Relaxed structures: In2PAs

Biaxial strain was applied to In2PAs in the (100) plane. Positive strain is tensile. The atoms and the rest of the lattice relaxed, so that the only stress is the imposed one.

In2PAs (I-42d), +0.8% biaxial strain in the (100) plane, relaxed in PBEsol (VASP):
{"group": "I2_12_12_1", "cell": {"a": 5.931, "b": 6.032, "c": 12.054}, "sites": [["As", "4c", 0, 0.25, 0.6249], ["In", "4a", 0.2387, 0, 0.25], ["In", "4b", 0.25, 0.4887, 0], ["P", "4c", 0, 0.25, 0.1251]]}

In2PAs (I-42d), +1.6% biaxial strain in the (100) plane, relaxed in PBEsol (VASP):
{"group": "I2_12_12_1", "cell": {"a": 5.877, "b": 6.08, "c": 12.15}, "sites": [["As", "4c", 0, 0.25, 0.6249], ["In", "4a", 0.2387, 0, 0.25], ["In", "4b", 0.25, 0.4887, 0], ["P", "4c", 0, 0.25, 0.1251]]}

In2PAs (I-42d), +2.4% biaxial strain in the (100) plane, relaxed in PBEsol (VASP):
{"group": "I2_12_12_1", "cell": {"a": 5.822, "b": 6.128, "c": 12.245}, "sites": [["As", "4c", 0, 0.25, 0.6248], ["In", "4a", 0.2387, 0, 0.25], ["In", "4b", 0.25, 0.4887, 0], ["P", "4c", 0, 0.25, 0.1252]]}

In2PAs (I-42d), +2.4% biaxial strain in the (100) plane, other dimensions held, relaxed in PBEsol (VASP):
{"group": "I2_12_12_1", "cell": {"a": 5.984, "b": 6.128, "c": 12.245}, "sites": [["As", "4c", 0, 0.25, 0.6249], ["In", "4a", 0.2388, 0, 0.25], ["In", "4b", 0.25, 0.4888, 0], ["P", "4c", 0, 0.25, 0.1251]]}
